Relaxed structures: Hf5Se4

In Hf5Se4, one Se atom in 12 was replaced by S, Br or I. All runs used one cell of 27 atoms, in which the atoms and the lattice relaxed.

S substituting for Se in Hf5Se4 (I4/m), 1 in 12, relaxed in r2SCAN:
27
Lattice="5.2189 5.1832 5.2439 -5.2295 5.1938 5.2439 -5.2189 -5.1832 5.2439" pbc="T T T"
Se -2.854 -0.532 3.496
Hf -0.016 0.004 3.496
Se -0.546 2.852 3.496
Hf 1.406 2.038 5.231
Se 2.367 4.642 5.235
Hf -2.054 1.399 5.261
Se -4.672 2.34 5.251
Hf -3.813 -3.145 7.005
Se -2.852 -0.541 7.001
Se -0.526 2.862 6.994
Hf -6.625 3.141 6.984
Hf -3.158 3.827 7.034
Hf 3.165 6.582 6.975
Hf -8.38 -1.388 8.74
Hf -2.06 1.405 8.74
Hf 1.411 2.044 8.74
Se -4.694 2.341 8.74
S -2.546 5.757 8.74
Hf -1.413 8.28 8.74
Hf -3.158 3.827 10.446
Se -7.573 0.54 10.497
Se -0.526 2.862 10.486
Hf -6.625 3.141 10.496
Se -4.672 2.34 12.229
Hf -5.223 5.188 12.248
Se -2.354 5.723 12.227
Hf -5.223 5.188 15.72

S substituting for Se in Hf5Se4 (I4/m), 1 in 12, relaxed in PBEsol:
27
Lattice="5.1646 5.129 5.1959 -5.1751 5.1395 5.1959 -5.1646 -5.129 5.1959" pbc="T T T"
Se -2.847 -0.532 3.464
Hf -0.015 0.005 3.464
Se -0.548 2.845 3.464
Hf -2.029 1.375 5.213
Hf 1.38 2.013 5.186
Se -4.614 2.295 5.206
Se 2.322 4.581 5.185
Hf -3.785 -3.116 6.937
Se -2.842 -0.548 6.939
Se -0.531 2.854 6.932
Hf -6.547 3.113 6.924
Hf 3.136 6.504 6.911
Hf -3.126 3.797 6.967
Hf -8.296 -1.366 8.66
Hf -2.035 1.378 8.66
Hf 1.388 2.019 8.66
Se -4.633 2.295 8.66
S -2.504 5.713 8.66
Hf -1.39 8.19 8.66
Se -7.472 0.543 10.4
Se -0.531 2.854 10.388
Hf -6.547 3.113 10.396
Hf -3.126 3.797 10.352
Se -4.614 2.295 12.114
Hf -5.169 5.133 12.135
Se -2.308 5.672 12.116
Hf -5.169 5.133 15.576

S substituting for Se in Hf5Se4 (I4/m), 1 in 12, relaxed in HSE06:
27
Lattice="5.2351 5.1999 5.2139 -5.2439 5.2087 5.2139 -5.2351 -5.1999 5.2139" pbc="T T T"
Se -2.852 -0.536 3.476
Hf -0.016 0.004 3.476
Se -0.553 2.85 3.476
Hf -2.068 1.402 5.232
Hf 1.409 2.053 5.2
Se -4.68 2.357 5.221
Se 2.384 4.652 5.204
Hf -6.643 3.14 6.942
Hf 3.167 6.602 6.934
Hf -3.826 -3.147 6.966
Se -2.851 -0.548 6.962
Se -0.529 2.859 6.954
Hf -3.158 3.839 6.993
Hf -8.397 -1.393 8.69
Hf -2.074 1.408 8.69
Hf 1.416 2.06 8.69
Se -4.705 2.357 8.69
S -2.566 5.776 8.69
Hf -1.413 8.296 8.69
Se -7.605 0.543 10.437
Se -0.529 2.859 10.426
Hf -6.643 3.14 10.437
Hf -3.158 3.839 10.387
Se -4.68 2.357 12.158
Hf -5.238 5.203 12.179
Se -2.369 5.743 12.157
Hf -5.238 5.203 15.629

Br substituting for Se in Hf5Se4 (I4/m), 1 in 12, relaxed in r2SCAN:
27
Lattice="5.2139 5.2466 5.2474 -5.1961 5.2288 5.2474 -5.2139 -5.2466 5.2474" pbc="T T T"
Hf -0.003 0.007 0.017
Se -2.873 -0.559 3.498
Se -0.55 2.856 3.498
Hf -2.075 1.4 5.242
Hf 1.41 2.068 5.225
Se -4.666 2.372 5.241
Se 2.341 4.717 5.249
Hf -3.804 -3.179 7.019
Se -2.873 -0.53 6.995
Hf -0.003 0.007 6.98
Se -0.54 2.86 6.984
Hf -6.61 3.164 6.987
Hf -3.153 3.807 6.986
Hf 3.139 6.647 7.002
Hf -8.361 -1.413 8.746
Hf -2.057 1.409 8.746
Hf 1.398 2.066 8.746
Se -4.676 2.356 8.746
Hf -5.198 5.217 8.746
Br -2.136 5.731 8.746
Hf -1.386 8.459 8.746
Se -7.557 0.531 10.506
Se -0.54 2.86 10.507
Hf -6.61 3.164 10.505
Hf -3.153 3.807 10.505
Se -2.343 5.778 12.233
Se -4.666 2.372 12.251

Br substituting for Se in Hf5Se4 (I4/m), 1 in 12, relaxed in PBEsol:
27
Lattice="5.1584 5.1794 5.2054 -5.1432 5.1642 5.2054 -5.1584 -5.1794 5.2054" pbc="T T T"
Hf -0.003 0.006 0.012
Se -2.861 -0.559 3.47
Se -0.548 2.846 3.47
Hf -2.044 1.373 5.2
Hf 1.381 2.037 5.19
Se -4.607 2.316 5.2
Se 2.297 4.644 5.206
Se -2.862 -0.535 6.94
Hf -0.003 0.006 6.928
Se -0.543 2.852 6.928
Hf -6.529 3.127 6.932
Hf -3.127 3.773 6.931
Hf 3.115 6.552 6.946
Hf -3.778 -3.142 6.956
Hf -8.278 -1.386 8.676
Hf -2.028 1.383 8.676
Hf 1.371 2.037 8.676
Se -4.617 2.302 8.676
Hf -5.147 5.152 8.676
Br -2.129 5.684 8.676
Hf -1.359 8.352 8.676
Se -7.457 0.533 10.419
Se -0.543 2.852 10.424
Hf -6.529 3.127 10.419
Hf -3.127 3.773 10.42
Se -2.299 5.713 12.138
Se -4.607 2.316 12.151

Br substituting for Se in Hf5Se4 (I4/m), 1 in 12, relaxed in HSE06:
27
Lattice="5.2375 5.2744 5.1994 -5.2227 5.2595 5.1994 -5.2375 -5.2744 5.1994" pbc="T T T"
Hf -0.002 0.007 0.021
Se -2.877 -0.56 3.466
Se -0.55 2.856 3.466
Hf -2.101 1.411 5.194
Hf 1.422 2.092 5.181
Se -4.689 2.402 5.192
Se 2.362 4.743 5.201
Se -2.876 -0.531 6.931
Hf -0.002 0.007 6.912
Se -0.543 2.861 6.92
Hf -6.649 3.173 6.924
Hf -3.153 3.824 6.922
Hf 3.136 6.686 6.938
Hf -3.815 -3.183 6.951
Hf -8.385 -1.422 8.666
Hf -2.083 1.42 8.666
Hf 1.408 2.088 8.666
Se -4.7 2.385 8.666
Hf -5.227 5.247 8.666
Br -2.17 5.766 8.666
Hf -1.401 8.495 8.666
Se -7.602 0.535 10.408
Se -0.543 2.861 10.411
Hf -6.649 3.173 10.408
Hf -3.153 3.824 10.41
Se -4.689 2.402 12.139
Se -2.365 5.809 12.123

I substituting for Se in Hf5Se4 (I4/m), 1 in 12, relaxed in r2SCAN:
27
Lattice="5.2125 5.2889 5.2758 -5.1757 5.2523 5.2758 -5.2125 -5.2889 5.2758" pbc="T T T"
Hf -0.011 0.011 0.026
Se -2.874 -0.57 3.517
Se -0.547 2.863 3.517
Hf -2.074 1.398 5.257
Hf 1.407 2.086 5.256
Se -4.656 2.402 5.269
Se 2.335 4.757 5.287
Se -2.878 -0.531 7.024
Hf -0.011 0.011 7.008
Se -0.548 2.845 7.014
Hf -6.596 3.177 7.031
Hf -3.146 3.811 6.999
Hf -3.805 -3.203 7.054
Hf 3.139 6.687 7.053
Hf -8.354 -1.432 8.793
Hf -2.053 1.404 8.793
Hf 1.385 2.085 8.793
Se -4.658 2.376 8.793
Hf -5.162 5.24 8.793
I -1.95 5.729 8.793
Hf -1.371 8.553 8.793
Se -7.561 0.527 10.543
Se -0.548 2.845 10.572
Hf -6.596 3.177 10.555
Hf -3.146 3.811 10.586
Se -4.656 2.402 12.317
Se -2.348 5.816 12.319

I substituting for Se in Hf5Se4 (I4/m), 1 in 12, relaxed in PBEsol:
27
Lattice="5.1567 5.2203 5.2315 -5.1248 5.1885 5.2315 -5.1567 -5.2203 5.2315" pbc="T T T"
Hf -0.01 0.012 0.023
Se -2.863 -0.571 3.488
Se -0.547 2.851 3.488
Hf -2.046 1.371 5.213
Hf 1.381 2.056 5.216
Se -4.601 2.346 5.224
Se 2.289 4.685 5.242
Hf -3.122 3.776 6.941
Hf -3.776 -3.165 6.99
Se -2.868 -0.535 6.965
Hf -0.01 0.012 6.953
Se -0.551 2.838 6.954
Hf -6.517 3.142 6.971
Hf 3.111 6.591 6.994
Hf -8.271 -1.401 8.719
Hf -2.027 1.38 8.719
Hf 1.358 2.057 8.719
Se -4.602 2.324 8.719
Hf -5.114 5.175 8.719
I -1.932 5.671 8.719
Hf -1.345 8.451 8.719
Se -7.462 0.532 10.453
Se -0.551 2.838 10.484
Hf -6.517 3.142 10.467
Hf -3.122 3.776 10.497
Se -4.601 2.346 12.214
Se -2.305 5.753 12.217

I substituting for Se in Hf5Se4 (I4/m), 1 in 12, relaxed in HSE06:
27
Lattice="5.2352 5.3107 5.2293 -5.2011 5.2767 5.2293 -5.2352 -5.3107 5.2293" pbc="T T T"
Hf -0.009 0.011 0.033
Se -2.88 -0.57 3.486
Se -0.546 2.862 3.486
Hf -2.097 1.408 5.211
Hf 1.418 2.109 5.212
Se -4.681 2.425 5.222
Se 2.358 4.779 5.24
Hf -0.009 0.011 6.94
Hf -3.146 3.823 6.936
Hf -3.817 -3.202 6.989
Se -2.877 -0.532 6.962
Se -0.552 2.849 6.953
Hf -6.632 3.182 6.972
Hf 3.138 6.718 6.991
Hf -8.379 -1.44 8.716
Hf -2.075 1.413 8.716
Hf 1.394 2.106 8.716
Se -4.678 2.401 8.716
Hf -5.191 5.263 8.716
I -1.978 5.757 8.716
Hf -1.385 8.576 8.716
Se -7.607 0.529 10.449
Se -0.552 2.849 10.478
Hf -6.632 3.182 10.459
Hf -3.146 3.823 10.495
Se -4.681 2.425 12.209
Se -2.372 5.84 12.212
